Crystal record: V2CrB (Pnma)

The starting structure is that of Cr3C (Pnma), with the Cr on one of its sites replaced by V, and C replaced by B.

VASP relaxed the atoms and the lattice in PBE, with PBE PAW potentials (B, V_pv, Cr_pv), a 520 eV cutoff, Gaussian smearing of 0.1 eV and 5×4×6 k-points along the computed cell's own vectors. The spins are collinear and spin–orbit coupling is left out, so no moment has an orbital part. An atom's moment is the part within a sphere round it, so the atoms' moments needn't add up to the cell's.

Computing times, on virtual CPUs of a shared server
Method | k-points | Work | Runs | Total CPU time
PBE (VASP) | 5×4×6 | 1 cell of 16 atoms, relaxed | 6 | 2.7 h
A total includes any relaxation, mostly from another method's geometry, and further runs for band edges, spin states, other properties or references, whose cells and meshes can differ.

The PBE formation energy is against the pure elements, each relaxed by the same method, and has no fitted corrections. In a test on known compounds, such values lay typically 0.05 eV per atom from measured enthalpies, and over 0.18 in one case of ten. It doesn't show whether the crystal is stable against other compounds.

The crystal is orthorhombic, Pnma (No. 62), with a = 5.313 Å, b = 7.049 Å, c = 4.692 Å. These and the sites are of the conventional cell, and the computed one has 16 atoms.

Element | Site | Position | Spin moment in PBE (μB)
B | 4c | 0.1016, 1/4, 0.0668 | 0.00
V | 8d | 0.2865, 0.0464, 0.3724 | 0.00
Cr | 4c | 0.0321, 3/4, 0.3625 | 0.00

Property | Method and value
Net spin moment of the 16-atom cell | PBE gives 0.00 μB
Formation energy | PBE gives −0.274 eV/atom
Volume | PBE gives 10.98 Å³ per atom

In PBE the state given has no atom with a moment of 0.1 μB or more, and no gap or one of under 0.1 eV. Its spins started with sizes of 2.5 μB on V and 3 μB on Cr. The crystal was first relaxed from a start with parallel spins, and two other patterns of signs were then tried at that geometry. Both ended with much the same moments as the first. An order that wasn't tried may lie lower. The relaxation kept the symmetry of the atoms and their starting spins. Any distortions of under 0.02 Å were then averaged out.